Crystal record: TiRhCoTl (F-43m)

This crystal was derived from TiRhCoIn (F-43m) by replacing In by Cd, then replacing Cd by Tl.

How was it computed?
r2SCAN: meta-GGA DFT (our DFT code), gave the structure
PBEsol: plane-wave DFT (our DFT code), relaxed for itself
SevenNet-0: machine-learned potential, relaxed for itself

Computing times, on virtual CPUs of a shared AMD EPYC server
Method | k-points | One run
r2SCAN (our DFT code) | 10×10×10 | 50 s on 1 CPU
PBEsol (our DFT code) | 10×10×10 | 56 s on 1 CPU
r2SCAN+SOC (VASP) | 10×10×10 | not given
revTPSS (VASP) | 10×10×10 | not given
RPA@PBEsol (VASP) | n/a | not given
SevenNet-0 | n/a | under 1 s on 1 CPU
PBEsol+DMFT (w2dynamics) | 14×14×14 | not given
One run is the wall time to compute the 4-atom cell from scratch, at fixed geometry with those k-points, plus any analysis of its bands, orbitals and charges, which differs between methods. The RPA's time for a cell covers about twenty starts of its program, on the primitive cell and several k-meshes, which count as one run. DMFT's k-points and times are for primitive cells, which can have fewer atoms, and one run covers its bands and all the iterations of its loop.

r2SCAN tends to overstate a metal's moments. The density of states is a broadened average over interpolated bands, and can be 20% or more from the value at the Fermi level itself. The spins were started parallel, and another order may lie lower.

Where are the atoms?
The crystal is cubic (F-43m). Its primitive cell in extended XYZ format, in Å:
4
Lattice="0 3.1341 3.1341 3.1341 0 3.1341 3.1341 3.1341 0" pbc="T T T"
Ti 0 0 0
Co 4.701 4.701 4.701
Rh 1.567 1.567 1.567
Tl 3.134 3.134 3.134

What does the calculation predict?
Formation energy (eV/atom): r2SCAN gives −0.216, PBEsol gives −0.188, SevenNet-0 gives −0.208
Spin moment per atom (μB): r2SCAN gives 0.28, PBEsol gives 0.25
Volume per atom (Å³): r2SCAN gives 15.39, PBEsol gives 14.91, SevenNet-0 gives 15.67
Bulk modulus (GPa): r2SCAN gives 162, PBEsol gives 180, SevenNet-0 gives 158
Density of states at E_F (states/eV per atom): r2SCAN gives 0.40, PBEsol gives 0.55
Shear modulus (GPa): r2SCAN gives 53, PBEsol gives 44, SevenNet-0 gives 12

It has no band gap in r2SCAN. All-electron LDA in the program FLEUR disagrees on the density of states at E_F, giving 0.76 states/eV per atom. The hybrid HSE06 in our DFT code has no result, as its electronic state failed the program's own checks. Dynamical mean-field theory (PBEsol+DMFT in w2dynamics; U = 7.3 eV and J = 0.88 eV on Co d; U = 4.5 eV and J = 0.67 eV on Rh d; U = 3.7 eV and J = 0.57 eV on Ti d) describes the paramagnet at 600 K. Such results depend on U and J. The paramagnet is a metal whose quasiparticles are damped, so its mass enhancement is rough. It has a mass enhancement of 2.2 and unscreened d moments of up to 0.8 μB.

What is known of its stability?
At 0 K, PBEsol finds no imaginary vibration at the zone centre, though SevenNet-0 finds a vibration that is very soft or unstable. The RPA's numerical error is about 5 meV per atom in a crystal with a clear gap and 15 in one without (40 in a magnetic metal), or at times three times that, so it doesn't resolve smaller differences. Its formation energies count from magnetic elements whose own energies can be 0.1 to 0.2 eV per atom off. In RPA@PBEsol (VASP), at the r2SCAN geometry and so with some strain energy, this crystal's formation energy from the elements is −0.212 eV/atom.